NbNi5 (C2/m)

NbNi5 was modelled from TaNi5 (C2/m) by replacing Ta by Nb.

VASP relaxed the cell in r2SCAN, with PBE PAW potentials (Ni, Nb_sv), a 500 eV cutoff, Gaussian smearing of 0.1 eV. That geometry also served for RPA@r2SCAN (VASP). A copy was also relaxed with PBEsol (VASP) and the machine-learned potential PET-OMat-S.

Computing times, on virtual CPUs of a shared Intel Xeon server
Method | k-points | One run
r2SCAN (VASP) | 11×11×8 | not given
r2SCAN (GPAW) | 11×11×8 | 8.2 min on 8 CPUs
PBEsol (VASP) | 11×11×8 | not given
RPA@r2SCAN (VASP) | n/a | not given
PET-OMat-S | n/a | under 1 s on 1 CPU
One run is the wall time to compute the 6-atom cell from scratch, at fixed geometry with those k-points, plus any analysis of its bands, orbitals and charges, which differs between methods. The RPA's time for a cell covers about twenty starts of its program, on the primitive cell and several k-meshes, which count as one run.

The properties listed below are for a state with no moment on Ni. The RPA's numerical error is about 5 meV per atom in a crystal with a clear gap and 15 in one without, or at times three times that, so it doesn't resolve smaller differences. Its formation energies count from magnetic elements whose own energies can be 0.1 to 0.2 eV per atom off. The density of states is a broadened average over interpolated bands, and can be 20% or more from the value at the Fermi level itself.

The crystal is monoclinic (C2/m). Its primitive cell in POSCAR format:
NbNi5
1.0
4.036 -1.7765 -0.0076
4.036 1.7765 -0.0076
-1.6619 0 4.8253
Ni Nb
5 1
Direct
0 0 0.5
0.3301 0.3301 0.6607
0.6699 0.6699 0.3393
0.3363 0.3363 0.1787
0.6637 0.6637 0.8213
0 0 0

At 0 K, PET-OMat-S finds no imaginary vibration in a supercell of 48 atoms.

Property | r2SCAN | PBEsol | RPA@r2SCAN | PET-OMat-S
Formation energy (eV/atom) | −0.159 | −0.213 | −0.147 | −0.177
Volume per atom (Å³) | 11.52 | 11.39 | n/a | 11.86
Bulk modulus (GPa) | n/a | n/a | n/a | 197
Density of states at E_F (states/eV per atom) | 0.79 | 0.81 | n/a | n/a

It has no band gap in r2SCAN, and the states at the Fermi level are mainly Ni d.